Relaxed structures: HfZr2TiO8

Biaxial strain was applied to HfZr2TiO8 in the (001) plane. Positive strain is tensile. Indices refer to the conventional cell of the ordered crystal (I-42m). The atoms and the rest of the lattice relaxed, so that the only stress is the imposed one.

HfZr2TiO8 (I-42m), relaxed in HSE06:
{"group": "I-42m", "cell": {"a": 5.021, "c": 10.413}, "sites": [["Hf", "2a", 0, 0, 0], ["O", "8i", 0.2061, 0.2061, 0.8429], ["O", "8i", 0.2224, 0.2224, 0.591], ["Ti", "2b", 0, 0, 0.5], ["Zr", "4d", 0, 0.5, 0.25]]}

HfZr2TiO8 (I-42m), relaxed in r2SCAN+D3(BJ):
{"group": "I-42m", "cell": {"a": 5.022, "c": 10.391}, "sites": [["Hf", "2a", 0, 0, 0], ["O", "8i", 0.2069, 0.2069, 0.844], ["O", "8i", 0.2232, 0.2232, 0.5917], ["Ti", "2b", 0, 0, 0.5], ["Zr", "4d", 0, 0.5, 0.25]]}

HfZr2TiO8 (I-42m), -1% biaxial strain in the (001) plane, relaxed in HSE06:
{"group": "I-42m", "cell": {"a": 4.971, "c": 10.478}, "sites": [["Hf", "2a", 0, 0, 0], ["O", "8i", 0.2075, 0.2075, 0.8433], ["O", "8i", 0.223, 0.223, 0.5911], ["Ti", "2b", 0, 0, 0.5], ["Zr", "4d", 0, 0.5, 0.25]]}

HfZr2TiO8 (I-42m), -1% biaxial strain in the (001) plane, relaxed in PBEsol:
{"group": "I-42m", "cell": {"a": 4.965, "c": 10.43}, "sites": [["Hf", "2a", 0, 0, 0], ["O", "8i", 0.2086, 0.2086, 0.8448], ["O", "8i", 0.2239, 0.2239, 0.5925], ["Ti", "2b", 0, 0, 0.5], ["Zr", "4d", 0, 0.5, 0.25]]}

HfZr2TiO8 (I-42m), -1% biaxial strain in the (001) plane, relaxed in r2SCAN:
{"group": "I-42m", "cell": {"a": 4.983, "c": 10.499}, "sites": [["Hf", "2a", 0, 0, 0], ["O", "8i", 0.2077, 0.2077, 0.8437], ["O", "8i", 0.2239, 0.2239, 0.5911], ["Ti", "2b", 0, 0, 0.5], ["Zr", "4d", 0, 0.5, 0.25]]}

HfZr2TiO8 (I-42m), -1% biaxial strain in the (001) plane, relaxed in r2SCAN+D3(BJ):
{"group": "I-42m", "cell": {"a": 4.971, "c": 10.456}, "sites": [["Hf", "2a", 0, 0, 0], ["O", "8i", 0.2084, 0.2084, 0.8445], ["O", "8i", 0.2238, 0.2238, 0.5918], ["Ti", "2b", 0, 0, 0.5], ["Zr", "4d", 0, 0.5, 0.25]]}

HfZr2TiO8 (I-42m), +1% biaxial strain in the (001) plane, relaxed in HSE06:
{"group": "I-42m", "cell": {"a": 5.071, "c": 10.353}, "sites": [["Hf", "2a", 0, 0, 0], ["O", "8i", 0.2046, 0.2046, 0.8425], ["O", "8i", 0.2216, 0.2216, 0.5908], ["Ti", "2b", 0, 0, 0.5], ["Zr", "4d", 0, 0.5, 0.25]]}

HfZr2TiO8 (I-42m), +1% biaxial strain in the (001) plane, relaxed in PBEsol:
{"group": "I-42m", "cell": {"a": 5.066, "c": 10.303}, "sites": [["Hf", "2a", 0, 0, 0], ["O", "8i", 0.2056, 0.2056, 0.8438], ["O", "8i", 0.2226, 0.2226, 0.5921], ["Ti", "2b", 0, 0, 0.5], ["Zr", "4d", 0, 0.5, 0.25]]}

HfZr2TiO8 (I-42m), +1% biaxial strain in the (001) plane, relaxed in r2SCAN:
{"group": "I-42m", "cell": {"a": 5.084, "c": 10.37}, "sites": [["Hf", "2a", 0, 0, 0], ["O", "8i", 0.2048, 0.2048, 0.8429], ["O", "8i", 0.2225, 0.2225, 0.5909], ["Ti", "2b", 0, 0, 0.5], ["Zr", "4d", 0, 0.5, 0.25]]}

HfZr2TiO8 (I-42m), +1% biaxial strain in the (001) plane, relaxed in r2SCAN+D3(BJ):
{"group": "I-42m", "cell": {"a": 5.072, "c": 10.33}, "sites": [["Hf", "2a", 0, 0, 0], ["O", "8i", 0.2054, 0.2054, 0.8436], ["O", "8i", 0.2224, 0.2224, 0.5915], ["Ti", "2b", 0, 0, 0.5], ["Zr", "4d", 0, 0.5, 0.25]]}

HfZr2TiO8 (I-42m), +2% biaxial strain in the (001) plane, relaxed in HSE06:
{"group": "I-42m", "cell": {"a": 5.121, "c": 10.295}, "sites": [["Hf", "2a", 0, 0, 0], ["O", "8i", 0.2031, 0.2031, 0.8421], ["O", "8i", 0.2208, 0.2208, 0.5907], ["Ti", "2b", 0, 0, 0.5], ["Zr", "4d", 0, 0.5, 0.25]]}

HfZr2TiO8 (I-42m), +2% biaxial strain in the (001) plane, relaxed in PBEsol:
{"group": "I-42m", "cell": {"a": 5.116, "c": 10.245}, "sites": [["Hf", "2a", 0, 0, 0], ["O", "8i", 0.204, 0.204, 0.8433], ["O", "8i", 0.2218, 0.2218, 0.5919], ["Ti", "2b", 0, 0, 0.5], ["Zr", "4d", 0, 0.5, 0.25]]}

HfZr2TiO8 (I-42m), +2% biaxial strain in the (001) plane, relaxed in r2SCAN:
{"group": "I-42m", "cell": {"a": 5.134, "c": 10.31}, "sites": [["Hf", "2a", 0, 0, 0], ["O", "8i", 0.2032, 0.2032, 0.8425], ["O", "8i", 0.2216, 0.2216, 0.5908], ["Ti", "2b", 0, 0, 0.5], ["Zr", "4d", 0, 0.5, 0.25]]}

HfZr2TiO8 (I-42m), +2% biaxial strain in the (001) plane, relaxed in r2SCAN+D3(BJ):
{"group": "I-42m", "cell": {"a": 5.122, "c": 10.272}, "sites": [["Hf", "2a", 0, 0, 0], ["O", "8i", 0.2038, 0.2038, 0.8431], ["O", "8i", 0.2216, 0.2216, 0.5914], ["Ti", "2b", 0, 0, 0.5], ["Zr", "4d", 0, 0.5, 0.25]]}

HfZr2TiO8 (I-42m), +2% biaxial strain in the (001) plane, other dimensions held, relaxed in HSE06:
{"group": "I-42m", "cell": {"a": 5.121, "c": 10.413}, "sites": [["Hf", "2a", 0, 0, 0], ["O", "8i", 0.2028, 0.2028, 0.8408], ["O", "8i", 0.2214, 0.2214, 0.5893], ["Ti", "2b", 0, 0, 0.5], ["Zr", "4d", 0, 0.5, 0.25]]}

HfZr2TiO8 (I-42m), +2% biaxial strain in the (001) plane, other dimensions held, relaxed in PBEsol:
{"group": "I-42m", "cell": {"a": 5.116, "c": 10.364}, "sites": [["Hf", "2a", 0, 0, 0], ["O", "8i", 0.2035, 0.2035, 0.8421], ["O", "8i", 0.2223, 0.2223, 0.5905], ["Ti", "2b", 0, 0, 0.5], ["Zr", "4d", 0, 0.5, 0.25]]}

HfZr2TiO8 (I-42m), +2% biaxial strain in the (001) plane, other dimensions held, relaxed in r2SCAN:
{"group": "I-42m", "cell": {"a": 5.134, "c": 10.433}, "sites": [["Hf", "2a", 0, 0, 0], ["O", "8i", 0.2028, 0.2028, 0.8412], ["O", "8i", 0.2222, 0.2222, 0.5893], ["Ti", "2b", 0, 0, 0.5], ["Zr", "4d", 0, 0.5, 0.25]]}

HfZr2TiO8 (I-42m), +2% biaxial strain in the (001) plane, other dimensions held, relaxed in r2SCAN+D3(BJ):
{"group": "I-42m", "cell": {"a": 5.122, "c": 10.391}, "sites": [["Hf", "2a", 0, 0, 0], ["O", "8i", 0.2034, 0.2034, 0.8419], ["O", "8i", 0.2222, 0.2222, 0.59], ["Ti", "2b", 0, 0, 0.5], ["Zr", "4d", 0, 0.5, 0.25]]}
